Relaxed structures: Ir2Co

Films of Ir2Co were cut with (001), (110) or (101) faces. Each has the bulk's composition, and bare surfaces. Indices refer to the conventional cell of the ordered crystal (I4/mmm). On the cubic axes of the simpler crystal in which Co and Ir aren't told apart, (001) is of the type {100}, (110) is of the type {100} and (101) is of the type {331}. The in-plane lattice was held at the bulk's, and all atoms relaxed.

Ir2Co (I4/mmm), spin-polarized, relaxed in r2SCAN:
{"group": "I4/mmm", "cell": {"a": 2.681, "c": 10.986}, "sites": [["Co", "2a", 0, 0, 0], ["Ir", "4e", 0, 0, 0.3373]]}

Ir2Co (I4/mmm), spin-polarized, relaxed in PBEsol:
{"group": "I4/mmm", "cell": {"a": 2.664, "c": 10.872}, "sites": [["Co", "2a", 0, 0, 0], ["Ir", "4e", 0, 0, 0.3383]]}

The (001) surface of Ir2Co (I4/mmm), 10.9 Å film, spin-polarized, relaxed in r2SCAN:
6
Lattice="2.681 0 0 0 2.681 0 0 0 21.9503" pbc="T T F"
Ir 0 0 6.477
Co 1.341 1.341 8.156
Ir 0 0 10.038
Ir 1.341 1.341 11.913
Co 0 0 13.794
Ir 1.341 1.341 15.474

The (001) surface of Ir2Co (I4/mmm), 10.9 Å film, spin-polarized, relaxed in PBEsol:
6
Lattice="2.6639 0 0 0 2.6639 0 0 0 21.9503" pbc="T T F"
Ir 0 0 6.565
Co 1.332 1.332 8.225
Ir 0 0 10.021
Ir 1.332 1.332 11.929
Co 0 0 13.725
Ir 1.332 1.332 15.386

The (110) surface of Ir2Co (I4/mmm), 9.4 Å film, spin-polarized, relaxed in r2SCAN:
15
Lattice="3.7915 0 0 -1.8958 5.4941 0 0 0 20.5286" pbc="T T F"
Ir 0 1.764 6.532
Ir 1.896 3.73 6.532
Co 1.896 0 6.554
Ir 1.896 1.793 8.337
Ir 0 3.702 8.337
Co 0 0 8.403
Co 1.896 0 10.264
Ir 0 1.816 10.264
Ir 1.896 3.679 10.264
Co 0 0 12.126
Ir 1.896 1.793 12.192
Ir 0 3.702 12.192
Co 1.896 0 13.975
Ir 0 1.764 13.996
Ir 1.896 3.73 13.996

The (110) surface of Ir2Co (I4/mmm), 9.4 Å film, spin-polarized, relaxed in PBEsol:
15
Lattice="3.7673 0 0 -1.8837 5.4358 0 0 0 20.5286" pbc="T T F"
Co 1.884 0 6.645
Ir 0 1.721 6.568
Ir 1.884 3.715 6.568
Co 0 0 8.396
Ir 1.884 1.776 8.358
Ir 0 3.66 8.358
Co 1.884 0 10.264
Ir 0 1.753 10.264
Ir 1.884 3.683 10.264
Co 0 0 12.132
Ir 1.884 1.776 12.17
Ir 0 3.66 12.17
Co 1.884 0 13.883
Ir 0 1.721 13.96
Ir 1.884 3.715 13.96

The (101) surface of Ir2Co (I4/mmm), 10.3 Å film, spin-polarized, relaxed in r2SCAN:
12
Lattice="2.681 0 0 -1.3405 5.6553 0 0 0 22.5064" pbc="T T F"
Ir 1.341 1.285 6.591
Co 1.341 4.971 7.476
Ir 0 2.94 8.132
Ir 1.341 0.757 9.124
Co 1.34 4.349 9.947
Ir 0 2.337 10.834
Ir 1.341 0.121 11.672
Co 1.341 3.765 12.559
Ir 0 1.701 13.382
Ir 0 5.174 14.375
Co 1.341 3.143 15.03
Ir 0 1.174 15.915

The (101) surface of Ir2Co (I4/mmm), 10.3 Å film, spin-polarized, relaxed in PBEsol:
12
Lattice="2.6639 0 0 -1.3319 5.5966 0 0 0 22.5064" pbc="T T F"
Ir 1.332 1.282 6.622
Co 1.332 4.937 7.498
Ir 0 2.935 8.171
Ir 1.332 0.742 9.133
Co 1.332 4.297 9.959
Ir 0 2.317 10.84
Ir 1.332 0.116 11.667
Co 1.332 3.732 12.547
Ir 0 1.691 13.373
Ir 0 5.094 14.336
Co 1.332 3.092 15.009
Ir 0 1.151 15.884
